Relaxed structures: KUF6

Films of KUF6 with (11-20) faces were cut to different thicknesses. Each has the bulk's composition, and bare surfaces. The in-plane lattice was held at the bulk's, and all atoms relaxed.

The (11-20) surface of KUF6 (R-3), 3.8 Å film, spin-polarized, relaxed in PBEsol:
8
Lattice="5.1537 0.0001 0 -1.053 6.8254 0 0 0 16.1917" pbc="T T F"
F 3.813 2.121 6.701
F 0.286 4.709 6.704
K 2.577 0 8.096
F 1.142 2.164 8.093
U -0.526 3.413 8.096
F 2.959 4.662 8.098
F 3.814 2.117 9.488
F 0.288 4.704 9.491

The (11-20) surface of KUF6 (R-3), 3.8 Å film, spin-polarized, relaxed in r2SCAN:
8
Lattice="5.0696 -0.0306 0 -1.0764 6.6771 0 0 0 16.1917" pbc="T T F"
F 3.771 1.984 6.693
F 0.228 4.657 6.691
K 2.535 -0.015 8.096
F 1.176 2.149 8.1
U -0.538 3.339 8.096
F 2.817 4.498 8.092
F 3.766 1.989 9.501
F 0.223 4.663 9.499

The (11-20) surface of KUF6 (R-3), 7.7 Å film, spin-polarized, relaxed in PBEsol:
16
Lattice="5.1537 0.0001 0 -1.053 6.8254 0 0 0 20.0176" pbc="T T F"
F 3.439 2.487 6.412
F 0.677 4.369 6.434
F 0.647 1.697 7.83
U -0.523 3.416 7.778
F 3.462 5.136 7.844
K 1.519 6.822 8.505
F 3.438 2.533 9.265
F 0.664 4.285 9.278
F 2.91 5.954 10.739
F 1.189 0.88 10.752
K 2.055 3.416 11.512
F 3.98 1.716 12.187
F 0.112 5.102 12.174
U 4.097 6.822 12.24
F 1.188 0.926 13.605
F 2.897 5.87 13.584

The (11-20) surface of KUF6 (R-3), 7.7 Å film, spin-polarized, relaxed in r2SCAN:
16
Lattice="5.0696 -0.0306 0 -1.0764 6.6771 0 0 0 20.0176" pbc="T T F"
F 3.27 2.423 6.47
F 0.732 4.243 6.482
U -0.536 3.342 7.815
F 0.517 1.544 7.854
F 3.483 5.11 7.864
K 2.532 -0.016 8.417
F 3.304 2.495 9.311
F 0.691 4.149 9.317
F 1.227 0.813 10.707
F 2.764 5.836 10.701
K 1.999 3.324 11.601
F 4.014 1.764 12.163
F -0.028 4.875 12.153
U 3.991 6.643 12.203
F 1.261 0.885 13.547
F 2.723 5.742 13.536

The (11-20) surface of KUF6 (R-3), 11.5 Å film, spin-polarized, relaxed in PBEsol:
24
Lattice="5.1537 0.0001 0 -1.053 6.8254 0 0 0 23.8434" pbc="T T F"
F 3.861 2.583 6.162
F 1.072 4.326 6.675
F 1.059 1.387 7.36
U -0.129 3.04 7.755
F 3.877 4.726 8.219
K 1.707 6.359 8.252
F 3.803 1.835 8.943
F 1.044 3.558 9.411
F 0.975 0.35 10.145
F 2.482 5.966 10.922
F 4.369 1.913 11.847
U 0 0 11.922
K 2.05 3.413 11.922
F -0.268 4.912 11.996
F 1.619 0.859 12.921
F 3.125 6.475 13.699
F 3.057 3.268 14.433
F 0.298 4.99 14.9
K 2.393 0.466 15.591
F 0.224 2.099 15.625
U 4.23 3.786 16.088
F 3.042 5.438 16.483
F 3.029 2.5 17.169
F 0.239 4.243 17.682
